Relaxed structures: LiBi

In LiBi, one Bi atom in 16 was replaced by Ge, Sn or Sb. All runs used one cell of 32 atoms, in which the atoms and the lattice relaxed.

LiBi (P4/mmm), relaxed in r2SCAN (VASP) (doubtful: the k-mesh, or the interpolation on it, may be too coarse):
{"group": "P4/mmm", "cell": {"a": 3.355, "c": 4.192}, "sites": [["Bi", "1a", 0, 0, 0], ["Li", "1d", 0.5, 0.5, 0.5]]}

LiBi (P4/mmm), relaxed in PBEsol (VASP) (doubtful: the k-mesh, or the interpolation on it, may be too coarse):
{"group": "P4/mmm", "cell": {"a": 3.341, "c": 4.11}, "sites": [["Bi", "1a", 0, 0, 0], ["Li", "1d", 0.5, 0.5, 0.5]]}

Ge substituting for Bi in LiBi (P4/mmm), 1 in 16, relaxed in r2SCAN (VASP) (doubtful: the k-mesh, or the interpolation on it, may be too coarse):
{"group": "I4/mmm", "cell": {"a": 9.389, "c": 16.844}, "sites": [["Bi", "2b", 0, 0, 0.5], ["Bi", "4c", 0, 0.5, 0], ["Bi", "4d", 0, 0.5, 0.25], ["Bi", "4e", 0, 0, 0.2507], ["Bi", "8f", 0.25, 0.25, 0.25], ["Bi", "8h", 0.2411, 0.2411, 0], ["Ge", "2a", 0, 0, 0], ["Li", "16n", 0, 0.2381, 0.1236], ["Li", "16n", 0, 0.2518, 0.3765]]}

Ge substituting for Bi in LiBi (P4/mmm), 1 in 16, relaxed in PBEsol (VASP) (doubtful: the k-mesh, or the interpolation on it, may be too coarse):
{"group": "I4/mmm", "cell": {"a": 9.371, "c": 16.392}, "sites": [["Bi", "2b", 0, 0, 0.5], ["Bi", "4c", 0, 0.5, 0], ["Bi", "4d", 0, 0.5, 0.25], ["Bi", "4e", 0, 0, 0.2511], ["Bi", "8f", 0.25, 0.25, 0.25], ["Bi", "8h", 0.2417, 0.2417, 0], ["Ge", "2a", 0, 0, 0], ["Li", "16n", 0, 0.2401, 0.1237], ["Li", "16n", 0, 0.2507, 0.3769]]}

Sn substituting for Bi in LiBi (P4/mmm), 1 in 16, relaxed in r2SCAN (VASP) (doubtful: the k-mesh, or the interpolation on it, may be too coarse):
{"group": "I4/mmm", "cell": {"a": 9.445, "c": 16.839}, "sites": [["Bi", "2b", 0, 0, 0.5], ["Bi", "4c", 0, 0.5, 0], ["Bi", "4d", 0, 0.5, 0.25], ["Bi", "4e", 0, 0, 0.2471], ["Bi", "8f", 0.25, 0.25, 0.25], ["Bi", "8h", 0.2453, 0.2453, 0], ["Li", "16n", 0, 0.2496, 0.1259], ["Li", "16n", 0, 0.2496, 0.3751], ["Sn", "2a", 0, 0, 0]]}

Sn substituting for Bi in LiBi (P4/mmm), 1 in 16, relaxed in PBEsol (VASP) (doubtful: the k-mesh, or the interpolation on it, may be too coarse):
{"group": "I4/mmm", "cell": {"a": 9.417, "c": 16.434}, "sites": [["Bi", "2b", 0, 0, 0.5], ["Bi", "4c", 0, 0.5, 0], ["Bi", "4d", 0, 0.5, 0.25], ["Bi", "4e", 0, 0, 0.2478], ["Bi", "8f", 0.25, 0.25, 0.25], ["Bi", "8h", 0.246, 0.246, 0], ["Li", "16n", 0, 0.2489, 0.1254], ["Li", "16n", 0, 0.2491, 0.3753], ["Sn", "2a", 0, 0, 0]]}

Sb substituting for Bi in LiBi (P4/mmm), 1 in 16, relaxed in r2SCAN (VASP) (doubtful: the k-mesh, or the interpolation on it, may be too coarse):
{"group": "I4/mmm", "cell": {"a": 9.462, "c": 16.798}, "sites": [["Bi", "2b", 0, 0, 0.5], ["Bi", "4c", 0, 0.5, 0], ["Bi", "4d", 0, 0.5, 0.25], ["Bi", "4e", 0, 0, 0.2543], ["Bi", "8f", 0.25, 0.25, 0.25], ["Bi", "8h", 0.249, 0.249, 0], ["Li", "16n", 0, 0.2414, 0.1237], ["Li", "16n", 0, 0.253, 0.376], ["Sb", "2a", 0, 0, 0]]}

Sb substituting for Bi in LiBi (P4/mmm), 1 in 16, relaxed in PBEsol (VASP) (doubtful: the k-mesh, or the interpolation on it, may be too coarse):
{"group": "I4/mmm", "cell": {"a": 9.422, "c": 16.445}, "sites": [["Bi", "2b", 0, 0, 0.5], ["Bi", "4c", 0, 0.5, 0], ["Bi", "4d", 0, 0.5, 0.25], ["Bi", "4e", 0, 0, 0.2533], ["Bi", "8f", 0.25, 0.25, 0.25], ["Bi", "8h", 0.249, 0.249, 0], ["Li", "16n", 0, 0.2435, 0.1237], ["Li", "16n", 0, 0.2517, 0.3755], ["Sb", "2a", 0, 0, 0]]}
